Relaxed structures: Sr3Ru2S7

In Sr3Ru2S7 at 1 GPa, every Sr atom was replaced by Ca, Ba or Pb. Each began in the structure of Sr3Ru2S7, and the atoms and the lattice relaxed at 1 GPa within its symmetry.

Ca3Ru2S7 (C2/m), at 1 GPa, relaxed in PBEsol:
{"group": "C2/m", "cell": {"a": 5.914, "b": 6.331, "c": 12.762, "beta": 102.11}, "sites": [["Ca", "2b", 0, 0.5, 0], ["Ca", "4i", 0.192, 0.5, 0.3719], ["Ru", "4i", 0.1081, 0, 0.2238], ["S", "2a", 0, 0, 0], ["S", "4i", 0.217, 0, 0.4084], ["S", "8j", 0.2189, 0.2117, 0.8195]]}

Ba3Ru2S7 (C2/m), at 1 GPa, relaxed in PBEsol:
{"group": "C2/m", "cell": {"a": 6.357, "b": 6.392, "c": 13.161, "beta": 102.8}, "sites": [["Ba", "2b", 0, 0.5, 0], ["Ba", "4i", 0.184, 0.5, 0.364], ["Ru", "4i", 0.1422, 0, 0.2177], ["S", "2a", 0, 0, 0], ["S", "4i", 0.2072, 0, 0.3979], ["S", "8j", 0.1681, 0.2237, 0.8206]]}

Pb3Ru2S7 (C2/m), at 1 GPa, relaxed in PBEsol:
{"group": "C2/m", "cell": {"a": 6.091, "b": 6.257, "c": 13.021, "beta": 102.44}, "sites": [["Pb", "2b", 0, 0.5, 0], ["Pb", "4i", 0.2274, 0.5, 0.3706], ["Ru", "4i", 0.0919, 0, 0.2245], ["S", "2a", 0, 0, 0], ["S", "4i", 0.2466, 0, 0.4043], ["S", "8j", 0.126, 0.2855, 0.8177]]}
